Relaxed structures: CuGe2P3

In CuGe2P3, a fraction x of the Cu atoms was replaced by Ag. Every composition used one cell of 12 atoms with 2 of these sites, and the atoms and the lattice relaxed.

CuGe2P3 (Cm), relaxed in r2SCAN (our DFT code):
{"group": "Cm", "cell": {"a": 6.566, "b": 11.305, "c": 3.783, "beta": 125.18}, "sites": [["Cu", "2a", 0.002, 0, 0.0019], ["Ge", "4b", 0.017, 0.3372, 0.0171], ["P", "2a", 0.2744, 0.5, 0.2743], ["P", "4b", 0.2496, 0.1613, 0.2496]]}

CuGe2P3 (Cm), relaxed in PBEsol (our DFT code):
{"group": "Cm", "cell": {"a": 6.544, "b": 11.279, "c": 3.78, "beta": 125.28}, "sites": [["Cu", "2a", 0.0007, 0, 0.0005], ["Ge", "4b", 0.017, 0.3371, 0.0171], ["P", "2a", 0.278, 0.5, 0.2778], ["P", "4b", 0.2484, 0.1601, 0.2485]]}

CuGe2P3 (Cm), relaxed in vdW-DF2 (VASP):
{"group": "Cm", "cell": {"a": 6.842, "b": 11.754, "c": 3.945, "beta": 125.2}, "sites": [["Cu", "2a", 0.4971, 0.5, 0.9973], ["Ge", "4b", 0.0181, 0.3367, 0.018], ["P", "2a", 0.2743, 0.5, 0.2745], ["P", "4b", 0.2509, 0.1609, 0.2508]]}

CuGe2P3 (Cm), relaxed in r2SCAN+D3(BJ) (our DFT code):
{"group": "Cm", "cell": {"a": 6.53, "b": 11.252, "c": 3.763, "beta": 125.18}, "sites": [["Cu", "2a", 0.0024, 0, 0.0026], ["Ge", "4b", 0.0168, 0.3372, 0.0167], ["P", "2a", 0.2746, 0.5, 0.2748], ["P", "4b", 0.2494, 0.1613, 0.2494]]}

CuGe2P3 (started in Cm), relaxed in HSE06 (our DFT code):
{"group": "Imm2", "cell": {"a": 3.782, "b": 11.326, "c": 5.39}, "sites": [["Cu", "2b", 0, 0.5, 0.9976], ["Ge", "4d", 0, 0.1629, 0.983], ["P", "2a", 0, 0, 0.7306], ["P", "4d", 0, 0.3371, 0.7482]]}

CuGe2P3 (Cm), relaxed in HSEsol (our DFT code):
{"group": "Cm", "cell": {"a": 6.525, "b": 11.236, "c": 3.752, "beta": 125.1}, "sites": [["Cu", "2a", 0.0026, 0, 0.0027], ["Ge", "4b", 0.0168, 0.3372, 0.0168], ["P", "2a", 0.2716, 0.5, 0.2717], ["P", "4b", 0.2508, 0.1623, 0.2508]]}

CuAgGe4P6 (Cm), relaxed in PBEsol (our DFT code):
{"group": "Cm", "cell": {"a": 6.657, "b": 11.423, "c": 6.655, "beta": 109.96}, "sites": [["Ag", "2a", 0.4988, 0.5, 0.9994], ["Cu", "2a", 0.4965, 0, 0.5039], ["Ge", "4b", 0.4918, 0.1621, 0.0084], ["Ge", "4b", 0.4922, 0.3345, 0.5083], ["P", "2a", 0.356, 0.5, 0.6154], ["P", "2a", 0.3824, 0, 0.1447], ["P", "4b", 0.3687, 0.3294, 0.1295], ["P", "4b", 0.3757, 0.1598, 0.6268]]}

CuAgGe4P6 (Cm), relaxed in vdW-DF2 (VASP):
{"group": "Cm", "cell": {"a": 6.979, "b": 11.913, "c": 6.975, "beta": 110.15}, "sites": [["Ag", "2a", 0.002, 0, 0.9975], ["Cu", "2a", 0.4984, 0, 0.5017], ["Ge", "4b", 0.4906, 0.3339, 0.5082], ["Ge", "4b", 0.4918, 0.1629, 0.0097], ["P", "2a", 0.3573, 0.5, 0.6134], ["P", "2a", 0.3861, 0, 0.1426], ["P", "4b", 0.3669, 0.3284, 0.131], ["P", "4b", 0.3741, 0.1607, 0.6283]]}

CuAgGe4P6 (Cm), relaxed in r2SCAN+D3(BJ) (our DFT code):
{"group": "Cm", "cell": {"a": 6.65, "b": 11.403, "c": 6.647, "beta": 110.32}, "sites": [["Ag", "2a", 0.4965, 0.5, 0.0011], ["Cu", "2a", 0.4963, 0, 0.5045], ["Ge", "4b", 0.4914, 0.1619, 0.0083], ["Ge", "4b", 0.4928, 0.3346, 0.5083], ["P", "2a", 0.3588, 0.5, 0.6133], ["P", "2a", 0.3841, 0, 0.1423], ["P", "4b", 0.3674, 0.3275, 0.1304], ["P", "4b", 0.3758, 0.1611, 0.6271]]}

CuAgGe4P6 (Cm), relaxed in HSE06 (our DFT code):
{"group": "Cm", "cell": {"a": 6.699, "b": 11.475, "c": 6.698, "beta": 110.65}, "sites": [["Ag", "2a", 0.4962, 0.5, 0.002], ["Cu", "2a", 0.4959, 0, 0.5047], ["Ge", "4b", 0.4914, 0.1621, 0.0083], ["Ge", "4b", 0.4925, 0.3348, 0.5083], ["P", "2a", 0.3622, 0.5, 0.6125], ["P", "2a", 0.3855, 0, 0.1389], ["P", "4b", 0.3671, 0.3267, 0.1311], ["P", "4b", 0.3743, 0.1633, 0.6281]]}

CuAgGe4P6 (Cm), relaxed in HSEsol (our DFT code):
{"group": "Cm", "cell": {"a": 6.636, "b": 11.378, "c": 6.636, "beta": 110.55}, "sites": [["Ag", "2a", 0.4961, 0.5, 0.0019], ["Cu", "2a", 0.4959, 0, 0.5049], ["Ge", "4b", 0.4914, 0.162, 0.0081], ["Ge", "4b", 0.4928, 0.3349, 0.5083], ["P", "2a", 0.3609, 0.5, 0.6133], ["P", "2a", 0.3844, 0, 0.1404], ["P", "4b", 0.3675, 0.3273, 0.1305], ["P", "4b", 0.375, 0.1626, 0.6276]]}

AgGe2P3 (Cm), relaxed in r2SCAN (our DFT code):
{"group": "Cm", "cell": {"a": 6.823, "b": 11.607, "c": 3.823, "beta": 124.06}, "sites": [["Ag", "2a", 0.0134, 0, 0.0138], ["Ge", "4b", 0.0156, 0.3352, 0.0153], ["P", "2a", 0.2359, 0.5, 0.2365], ["P", "4b", 0.2646, 0.1728, 0.2643]]}

AgGe2P3 (Cm), relaxed in PBEsol (our DFT code):
{"group": "Cm", "cell": {"a": 6.785, "b": 11.556, "c": 3.83, "beta": 124.35}, "sites": [["Ag", "2a", 0.0102, 0, 0.0101], ["Ge", "4b", 0.0155, 0.335, 0.0155], ["P", "2a", 0.2425, 0.5, 0.2426], ["P", "4b", 0.2629, 0.1707, 0.2629]]}

AgGe2P3 (Cm), relaxed in vdW-DF2 (VASP):
{"group": "Cm", "cell": {"a": 7.124, "b": 12.059, "c": 4.009, "beta": 124.22}, "sites": [["Ag", "2a", 0.0057, 0, 0.0058], ["Ge", "4b", 0.0168, 0.334, 0.0168], ["P", "2a", 0.2362, 0.5, 0.2363], ["P", "4b", 0.2669, 0.172, 0.2669]]}

AgGe2P3 (Cm), relaxed in HSE06 (our DFT code):
{"group": "Cm", "cell": {"a": 6.825, "b": 11.616, "c": 3.814, "beta": 123.97}, "sites": [["Ag", "2a", 0.0145, 0, 0.0147], ["Ge", "4b", 0.0153, 0.3353, 0.0152], ["P", "2a", 0.2335, 0.5, 0.2337], ["P", "4b", 0.2654, 0.1738, 0.2653]]}

AgGe2P3 (Cm), relaxed in HSEsol (our DFT code):
{"group": "Cm", "cell": {"a": 6.759, "b": 11.518, "c": 3.784, "beta": 124.03}, "sites": [["Ag", "2a", 0.0147, 0, 0.015], ["Ge", "4b", 0.0152, 0.3354, 0.0151], ["P", "2a", 0.2361, 0.5, 0.2363], ["P", "4b", 0.2642, 0.1731, 0.264]]}
